Relaxed structures: Sc2Fe3Al

In Sc2Fe3Al, one Sc atom in 12 was replaced by Y, Zr or Ta. All runs used one cell of 36 atoms, in which the atoms and the lattice relaxed.

Sc2Fe3Al (P63/mmc), spin-polarized, relaxed in r2SCAN:
{"group": "P6_3/mmc", "cell": {"a": 5.076, "c": 8.231}, "sites": [["Al", "2a", 0, 0, 0], ["Fe", "6h", 0.1737, 0.3474, 0.25], ["Sc", "4f", "1/3", "2/3", 0.5637]]}

Y substituting for Sc in Sc2Fe3Al (P63/mmc), 1 in 12, spin-polarized, relaxed in r2SCAN:
{"group": "P31m", "cell": {"a": 8.826, "c": 8.269}, "sites": [["Al", "3c", 0, 0.3338, 0.4998], ["Al", "3c", 0, 0.3371, 0.9994], ["Fe", "3c", 0, 0.1607, 0.747], ["Fe", "3c", 0, 0.5064, 0.2502], ["Fe", "6d", 0.1614, 0.8234, 0.2513], ["Fe", "6d", 0.1738, 0.5074, 0.7494], ["Sc", "1a", 0, 0, 0.4427], ["Sc", "2b", "1/3", "2/3", 0.0635], ["Sc", "2b", "1/3", "2/3", 0.4373], ["Sc", "3c", 0, 0.6636, 0.9348], ["Sc", "3c", 0, 0.6661, 0.5634], ["Y", "1a", 0, 0, 0.068]]}

Y substituting for Sc in Sc2Fe3Al (P63/mmc), 1 in 12, spin-polarized, relaxed in PBEsol:
{"group": "P31m", "cell": {"a": 8.601, "c": 8.016}, "sites": [["Al", "3c", 0, 0.3337, 0.4999], ["Al", "3c", 0, 0.337, 0.9995], ["Fe", "3c", 0, 0.1601, 0.7473], ["Fe", "3c", 0, 0.5072, 0.2502], ["Fe", "6d", 0.1615, 0.8228, 0.2516], ["Fe", "6d", 0.1745, 0.5079, 0.7496], ["Sc", "1a", 0, 0, 0.439], ["Sc", "2b", "1/3", "2/3", 0.0661], ["Sc", "2b", "1/3", "2/3", 0.4341], ["Sc", "3c", 0, 0.6644, 0.9317], ["Sc", "3c", 0, 0.6663, 0.5662], ["Y", "1a", 0, 0, 0.0696]]}

Zr substituting for Sc in Sc2Fe3Al (P63/mmc), 1 in 12, spin-polarized, relaxed in r2SCAN:
{"group": "P31m", "cell": {"a": 8.792, "c": 8.231}, "sites": [["Al", "3c", 0, 0.3329, 0.5], ["Al", "3c", 0, 0.3331, 0], ["Fe", "3c", 0, 0.1596, 0.7514], ["Fe", "3c", 0, 0.5069, 0.2496], ["Fe", "6d", 0.1594, 0.8269, 0.2495], ["Fe", "6d", 0.1739, 0.507, 0.7497], ["Sc", "1a", 0, 0, 0.4411], ["Sc", "2b", "1/3", "2/3", 0.0641], ["Sc", "2b", "1/3", "2/3", 0.4358], ["Sc", "3c", 0, 0.6651, 0.9352], ["Sc", "3c", 0, 0.6663, 0.5636], ["Zr", "1a", 0, 0, 0.0654]]}

Zr substituting for Sc in Sc2Fe3Al (P63/mmc), 1 in 12, spin-polarized, relaxed in PBEsol:
{"group": "P31m", "cell": {"a": 8.578, "c": 7.981}, "sites": [["Al", "3c", 0, 0.3333, 0.4998], ["Al", "3c", 0, 0.3339, 0.9999], ["Fe", "3c", 0, 0.1593, 0.7515], ["Fe", "3c", 0, 0.508, 0.2499], ["Fe", "6d", 0.1589, 0.8262, 0.2494], ["Fe", "6d", 0.1746, 0.5075, 0.7496], ["Sc", "1a", 0, 0, 0.4389], ["Sc", "2b", "1/3", "2/3", 0.0663], ["Sc", "2b", "1/3", "2/3", 0.4328], ["Sc", "3c", 0, 0.6652, 0.9329], ["Sc", "3c", 0, 0.6663, 0.5661], ["Zr", "1a", 0, 0, 0.0685]]}

Ta substituting for Sc in Sc2Fe3Al (P63/mmc), 1 in 12, spin-polarized, relaxed in r2SCAN:
{"group": "P31m", "cell": {"a": 8.756, "c": 8.195}, "sites": [["Al", "3c", 0, 0.3299, 0.0003], ["Al", "3c", 0, 0.3324, 0.5001], ["Fe", "3c", 0, 0.1587, 0.7547], ["Fe", "3c", 0, 0.5073, 0.2491], ["Fe", "6d", 0.1577, 0.8299, 0.2479], ["Fe", "6d", 0.1739, 0.5066, 0.7501], ["Sc", "1a", 0, 0, 0.4399], ["Sc", "2b", "1/3", "2/3", 0.0635], ["Sc", "2b", "1/3", "2/3", 0.4347], ["Sc", "3c", 0, 0.6667, 0.5639], ["Sc", "3c", 0, 0.6674, 0.936], ["Ta", "1a", 0, 0, 0.0637]]}

Ta substituting for Sc in Sc2Fe3Al (P63/mmc), 1 in 12, spin-polarized, relaxed in PBEsol:
{"group": "P31m", "cell": {"a": 8.556, "c": 7.949}, "sites": [["Al", "3c", 0, 0.3317, 0], ["Al", "3c", 0, 0.3328, 0.4997], ["Fe", "3c", 0, 0.1586, 0.7553], ["Fe", "3c", 0, 0.5085, 0.2496], ["Fe", "6d", 0.1568, 0.8291, 0.2474], ["Fe", "6d", 0.1746, 0.5072, 0.7498], ["Sc", "1a", 0, 0, 0.4388], ["Sc", "2b", "1/3", "2/3", 0.0664], ["Sc", "2b", "1/3", "2/3", 0.4316], ["Sc", "3c", 0, 0.6664, 0.566], ["Sc", "3c", 0, 0.6669, 0.9341], ["Ta", "1a", 0, 0, 0.0676]]}
